Relaxed structures: TaN

In TaN, a fraction x of the N atoms was replaced by C. Every composition used one cell of 6 atoms with 3 of these sites, and the atoms and the lattice relaxed.

TaN (P-6m2), relaxed in rVV10 (our DFT code):
{"group": "P-6m2", "cell": {"a": 2.97, "c": 2.922}, "sites": [["N", "1e", "2/3", "1/3", 0], ["Ta", "1b", 0, 0, 0.5]]}

Ta3CN2 (R32), relaxed in r2SCAN (our DFT code):
{"group": "R32", "cell": {"a": 5.147, "c": 8.613}, "sites": [["C", "3a", 0, 0, 0], ["N", "6c", 0, 0, 0.3331], ["Ta", "9e", 0, 0.3335, 0.5]]}

Ta3CN2 (R32), relaxed in PBEsol (VASP):
{"group": "R32", "cell": {"a": 5.124, "c": 8.584}, "sites": [["C", "3b", 0, 0, 0.5], ["N", "6c", 0, 0, 0.1671], ["Ta", "9d", 0, 0.3333, 0]]}

Ta3CN2 (R32), relaxed in rVV10 (our DFT code):
{"group": "R32", "cell": {"a": 5.201, "c": 8.72}, "sites": [["C", "3a", 0, 0, 0], ["N", "6c", 0, 0, 0.3331], ["Ta", "9e", 0, 0.3339, 0.5]]}

Ta3CN2 (R32), relaxed in LAK (VASP):
{"group": "R32", "cell": {"a": 5.19, "c": 8.702}, "sites": [["C", "3b", 0, 0, 0.5], ["N", "6c", 0, 0, 0.1668], ["Ta", "9d", 0, 0.334, 0]]}

Ta3CN2 (R32), relaxed in LDA (SIESTA):
{"group": "R32", "cell": {"a": 5.083, "c": 8.513}, "sites": [["C", "3a", 0, 0, 0], ["N", "6c", 0, 0, 0.3329], ["Ta", "9e", 0, 0.3333, 0.5]]}

Ta3C2N (R32), relaxed in PBEsol (VASP):
{"group": "R32", "cell": {"a": 5.183, "c": 8.574}, "sites": [["C", "6c", 0, 0, 0.334], ["N", "3a", 0, 0, 0], ["Ta", "9e", 0, 0.3341, 0.5]]}

Ta3C2N (R32), relaxed in LAK (VASP):
{"group": "R32", "cell": {"a": 5.256, "c": 8.671}, "sites": [["C", "6c", 0, 0, 0.1665], ["N", "3b", 0, 0, 0.5], ["Ta", "9d", 0, 0.3332, 0]]}

TaC (P-6m2), relaxed in LAK (VASP):
{"group": "P-6m2", "cell": {"a": 3.072, "c": 2.885}, "sites": [["C", "1e", "2/3", "1/3", 0], ["Ta", "1b", 0, 0, 0.5]]}
